Orthorhombic AlTaRuCo5 from first principles

This crystal was derived from TiTaRuCo5 (Pmm2; itself made from TaCo3 by substitution) by replacing Ti by Al.

Method
The geometry is from PBEsol (VASP, 500 eV cutoff) under symmetry constraints. Values from the machine-learned potential MACE-MPA-0 follow a separate relaxation.

Computing times, on virtual CPUs of a shared Intel Xeon server
Method | k-points | One run
PBEsol (VASP) | 11×11×6 | 4.1 min on 12 CPUs
MACE-MPA-0 | n/a | under 1 s on 1 CPU
One run is the wall time to compute the 8-atom cell from scratch, at fixed geometry with those k-points, plus any analysis of its bands, orbitals and charges, which differs between methods.

The density of states is a broadened average over interpolated bands, and can be 20% or more from the value at the Fermi level itself. The spins were started parallel, and another order may lie lower.

Structure
The crystal is orthorhombic (Pmm2). Its primitive cell in fractional coordinates:
a, b, c = 3.629, 3.622, 7.08 Å; α, β, γ = 90°, 90°, 90°
Al 0 0 0.4896
Co 0 0.5 0.7448
Co 0.5 0.5 0.0082
Co 0 0.5 0.2586
Co 0.5 0 0.2578
Co 0.5 0.5 0.4931
Ru 0.5 0 0.7391
Ta 0 0 0.0087

Properties
Formation energy (eV/atom): PBEsol gives −0.196, MACE-MPA-0 gives −0.201
Spin moment per atom (μB): PBEsol gives 0.17
Volume per atom (Å³): PBEsol gives 11.63, MACE-MPA-0 gives 12.25
Bulk modulus (GPa): MACE-MPA-0 gives 199
Density of states at E_F (states/eV per atom): PBEsol gives 1.32

It has no band gap in PBEsol, and the states at the Fermi level are mainly Co d. Local-orbital PBEsol in the program CP2K has no result, as it didn't converge within the allowed steps.

Stability
At 0 K, MACE-MPA-0 finds no imaginary vibration in a supercell of 32 atoms.